Relaxed structures: LaGaAl

In LaGaAl, one Ga atom in 8 was replaced by Ge or Pb. All runs used one cell of 24 atoms, in which the atoms and the lattice relaxed.

LaGaAl (P63/mmc), relaxed in r2SCAN:
{"group": "P6_3/mmc", "cell": {"a": 4.354, "c": 9.035}, "sites": [["Al", "2d", "1/3", "2/3", 0.75], ["Ga", "2c", "1/3", "2/3", 0.25], ["La", "2a", 0, 0, 0]]}

LaGaAl (P63/mmc), relaxed in r2SCAN+SOC:
{"group": "P6_3/mmc", "cell": {"a": 4.354, "c": 9.031}, "sites": [["Al", "2d", "1/3", "2/3", 0.75], ["Ga", "2c", "1/3", "2/3", 0.25], ["La", "2a", 0, 0, 0]]}

LaGaAl (P63/mmc), relaxed in HSEsol:
{"group": "P6_3/mmc", "cell": {"a": 4.335, "c": 8.855}, "sites": [["Al", "2d", "1/3", "2/3", 0.75], ["Ga", "2c", "1/3", "2/3", 0.25], ["La", "2a", 0, 0, 0]]}

LaGaAl (P63/mmc), relaxed in HSE06:
{"group": "P6_3/mmc", "cell": {"a": 4.364, "c": 8.963}, "sites": [["Al", "2d", "1/3", "2/3", 0.75], ["Ga", "2c", "1/3", "2/3", 0.25], ["La", "2a", 0, 0, 0]]}

Ge substituting for Ga in LaGaAl (P63/mmc), 1 in 8, relaxed in r2SCAN:
{"group": "P-6m2", "cell": {"a": 8.683, "c": 9.034}, "sites": [["Al", "1b", 0, 0, 0.5], ["Al", "1e", "2/3", "1/3", 0], ["Al", "3j", 0.1684, 0.3367, 0], ["Al", "3k", 0.5006, 0.0012, 0.5], ["Ga", "1f", "2/3", "1/3", 0.5], ["Ga", "3j", 0.5009, 0.0019, 0], ["Ga", "3k", 0.1667, 0.3334, 0.5], ["Ge", "1a", 0, 0, 0], ["La", "2h", "1/3", "2/3", 0.252], ["La", "6n", 0.3311, 0.1656, 0.2501]]}

Ge substituting for Ga in LaGaAl (P63/mmc), 1 in 8, relaxed in PBEsol:
{"group": "P-6m2", "cell": {"a": 8.654, "c": 8.76}, "sites": [["Al", "1b", 0, 0, 0.5], ["Al", "1e", "2/3", "1/3", 0], ["Al", "3j", 0.1682, 0.3364, 0], ["Al", "3k", 0.5006, 0.0013, 0.5], ["Ga", "1f", "2/3", "1/3", 0.5], ["Ga", "3j", 0.5008, 0.0015, 0], ["Ga", "3k", 0.1668, 0.3335, 0.5], ["Ge", "1a", 0, 0, 0], ["La", "2h", "1/3", "2/3", 0.2518], ["La", "6n", 0.3307, 0.1654, 0.2498]]}

Ge substituting for Ga in LaGaAl (P63/mmc), 1 in 8, relaxed in HSE06:
{"group": "P-6m2", "cell": {"a": 8.702, "c": 8.961}, "sites": [["Al", "1b", 0, 0, 0.5], ["Al", "1e", "2/3", "1/3", 0], ["Al", "3j", 0.1682, 0.3364, 0], ["Al", "3k", 0.5006, 0.0013, 0.5], ["Ga", "1f", "2/3", "1/3", 0.5], ["Ga", "3j", 0.501, 0.0019, 0], ["Ga", "3k", 0.1667, 0.3335, 0.5], ["Ge", "1a", 0, 0, 0], ["La", "2h", "1/3", "2/3", 0.252], ["La", "6n", 0.3307, 0.1654, 0.2499]]}

Pb substituting for Ga in LaGaAl (P63/mmc), 1 in 8, relaxed in r2SCAN:
{"group": "P-6m2", "cell": {"a": 8.765, "c": 9.058}, "sites": [["Al", "1b", 0, 0, 0.5], ["Al", "1e", "2/3", "1/3", 0], ["Al", "3j", 0.1767, 0.3535, 0], ["Al", "3k", 0.0003, 0.5002, 0.5], ["Ga", "1f", "2/3", "1/3", 0.5], ["Ga", "3j", 0.5021, 0.0041, 0], ["Ga", "3k", 0.1662, 0.3323, 0.5], ["La", "2h", "1/3", "2/3", 0.2552], ["La", "6n", 0.3377, 0.1689, 0.2525], ["Pb", "1a", 0, 0, 0]]}

Pb substituting for Ga in LaGaAl (P63/mmc), 1 in 8, relaxed in PBEsol:
{"group": "P-6m2", "cell": {"a": 8.735, "c": 8.782}, "sites": [["Al", "1b", 0, 0, 0.5], ["Al", "1e", "2/3", "1/3", 0], ["Al", "3j", 0.1766, 0.3532, 0], ["Al", "3k", 0.0003, 0.5001, 0.5], ["Ga", "1f", "2/3", "1/3", 0.5], ["Ga", "3j", 0.5022, 0.0044, 0], ["Ga", "3k", 0.1662, 0.3324, 0.5], ["La", "2h", "1/3", "2/3", 0.2549], ["La", "6n", 0.3378, 0.1689, 0.2522], ["Pb", "1a", 0, 0, 0]]}

Pb substituting for Ga in LaGaAl (P63/mmc), 1 in 8, relaxed in r2SCAN+SOC:
{"group": "P-6m2", "cell": {"a": 8.761, "c": 9.054}, "sites": [["Al", "1b", 0, 0, 0.5], ["Al", "1e", "2/3", "1/3", 0], ["Al", "3j", 0.1766, 0.3531, 0], ["Al", "3k", 0.0002, 0.5001, 0.5], ["Ga", "1f", "2/3", "1/3", 0.5], ["Ga", "3j", 0.5021, 0.0041, 0], ["Ga", "3k", 0.1661, 0.3323, 0.5], ["La", "2h", "1/3", "2/3", 0.2551], ["La", "6n", 0.3375, 0.1687, 0.2524], ["Pb", "1a", 0, 0, 0]]}

Pb substituting for Ga in LaGaAl (P63/mmc), 1 in 8, relaxed in HSEsol:
{"group": "P-6m2", "cell": {"a": 8.72, "c": 8.882}, "sites": [["Al", "1b", 0, 0, 0.5], ["Al", "1e", "2/3", "1/3", 0], ["Al", "3j", 0.1762, 0.3524, 0], ["Al", "3k", 0.0002, 0.5001, 0.5], ["Ga", "1f", "2/3", "1/3", 0.5], ["Ga", "3j", 0.502, 0.0041, 0], ["Ga", "3k", 0.1662, 0.3324, 0.5], ["La", "2h", "1/3", "2/3", 0.2549], ["La", "6n", 0.3373, 0.1686, 0.2521], ["Pb", "1a", 0, 0, 0]]}

Pb substituting for Ga in LaGaAl (P63/mmc), 1 in 8, relaxed in HSE06:
{"group": "P-6m2", "cell": {"a": 8.781, "c": 8.987}, "sites": [["Al", "1b", 0, 0, 0.5], ["Al", "1e", "2/3", "1/3", 0], ["Al", "3j", 0.1762, 0.3525, 0], ["Al", "3k", 0.0002, 0.5001, 0.5], ["Ga", "1f", "2/3", "1/3", 0.5], ["Ga", "3j", 0.502, 0.0041, 0], ["Ga", "3k", 0.1662, 0.3324, 0.5], ["La", "2h", "1/3", "2/3", 0.2549], ["La", "6n", 0.3374, 0.1687, 0.2522], ["Pb", "1a", 0, 0, 0]]}
